Relaxed structures: Ge2SbTe4

Films of Ge2SbTe4 with (110) faces were cut to different thicknesses. Each has the bulk's composition, and bare surfaces. Indices refer to the conventional cell of the ordered crystal (C2/m). The in-plane lattice was held at the bulk's, and all atoms relaxed.

Ge2SbTe4 (C2/m), relaxed in PBEsol:
{"group": "C2/m", "cell": {"a": 16.038, "b": 4.031, "c": 7.084, "beta": 115.76}, "sites": [["Ge", "4i", 0.2481, 0.5, 0.7214], ["Sb", "2a", 0, 0, 0], ["Te", "4i", 0.1289, 0, 0.4685], ["Te", "4i", 0.1315, 0.5, 0.9578]]}

The (110) surface of Ge2SbTe4 (C2/m), 3.9 Å film, relaxed in r2SCAN:
7
Lattice="7.254 0.0018 0 -3.5724 7.552 0 0 0 15.8613" pbc="T T F"
Te 1.747 3.256 6.635
Te -1.852 6.465 6.636
Sb 0 1.09 7.931
Ge 3.649 4.805 7.92
Ge 0.033 4.929 7.942
Te 5.534 3.269 9.225
Te 1.935 6.477 9.226

The (110) surface of Ge2SbTe4 (C2/m), 3.9 Å film, relaxed in PBEsol:
7
Lattice="7.0851 0.0022 0 -3.4888 7.4963 0 0 0 15.8613" pbc="T T F"
Te 1.717 3.206 6.627
Te -1.799 6.441 6.629
Sb 0 1.082 7.931
Ge 3.563 4.776 7.921
Ge 0.034 4.886 7.941
Te 5.396 3.221 9.232
Te 1.88 6.457 9.235

The (110) surface of Ge2SbTe4 (C2/m), 7.8 Å film, relaxed in r2SCAN:
14
Lattice="7.254 0.0018 0 -3.5724 7.552 0 0 0 19.742" pbc="T T F"
Te 2.231 4.046 6.433
Te -2.294 7.087 6.573
Ge -0.056 5.464 7.327
Sb 1.426 1.994 8.223
Ge 3.529 5.584 8.532
Te -1.138 3.438 8.74
Te 1.277 7.208 8.782
Te 2.405 3.616 10.96
Te -2.433 7.384 11.002
Ge 0.153 5.239 11.21
Sb 5.829 1.278 11.519
Ge 3.739 5.359 12.415
Te -1.278 3.735 13.169
Te 1.451 6.778 13.309

The (110) surface of Ge2SbTe4 (C2/m), 7.8 Å film, relaxed in PBEsol:
14
Lattice="7.0851 0.0022 0 -3.4888 7.4963 0 0 0 19.742" pbc="T T F"
Te 2.211 4.008 6.527
Te -2.223 6.949 6.606
Ge -0.033 5.388 7.418
Sb 1.436 1.868 8.256
Ge 3.511 5.472 8.661
Te -1.185 3.418 8.849
Te 1.271 7.174 8.868
Te 2.326 3.571 10.874
Te -2.303 7.324 10.893
Ge 0.086 5.272 11.081
Sb 5.65 1.38 11.486
Ge 3.63 5.356 12.324
Te -1.265 3.794 13.136
Te 1.386 6.736 13.215

The (110) surface of Ge2SbTe4 (C2/m), 11.6 Å film, relaxed in r2SCAN:
21
Lattice="7.254 0.0018 0 -3.5724 7.552 0 0 0 23.6226" pbc="T T F"
Te -2.164 6.131 6.233
Te 2.003 3.259 6.691
Sb 0.396 1.056 7.529
Ge -0.128 4.802 7.47
Te 1.192 6.839 8.494
Ge 3.501 5.124 8.657
Te -1.37 3.281 9.268
Te -2.374 7.519 10
Ge 0.322 5.852 10.889
Te 2.421 3.981 11.172
Sb 0.001 2.18 11.811
Te 4.834 0.381 12.45
Ge 3.361 6.062 12.734
Te -1.197 4.393 13.623
Te 1.371 1.078 14.355
Ge 0.181 6.79 14.965
Te 2.491 5.074 15.129
Sb -0.395 3.303 16.094
Ge 3.81 7.111 16.153
Te 5.252 1.103 16.932
Te -1.407 5.781 17.39

The (110) surface of Ge2SbTe4 (C2/m), 11.6 Å film, relaxed in PBEsol:
21
Lattice="7.0851 0.0022 0 -3.4888 7.4963 0 0 0 23.6226" pbc="T T F"
Te -2.218 6.204 6.328
Te 2.019 3.301 6.784
Ge -0.138 4.848 7.522
Sb 0.349 1.144 7.708
Te 1.176 6.888 8.603
Ge 3.393 5.112 8.65
Te -1.384 3.33 9.372
Te -2.277 7.428 10.126
Ge 0.262 5.763 10.951
Te 2.386 3.938 11.14
Sb 0.001 2.164 11.811
Te 4.7 0.391 12.482
Ge 3.335 6.064 12.672
Te -1.21 4.396 13.496
Te 1.385 0.998 14.25
Te 2.422 4.939 15.02
Ge 0.205 6.715 14.972
Sb -0.347 3.184 15.914
Ge 3.736 6.978 16.101
Te 5.067 1.029 16.838
Te -1.27 5.62 17.294
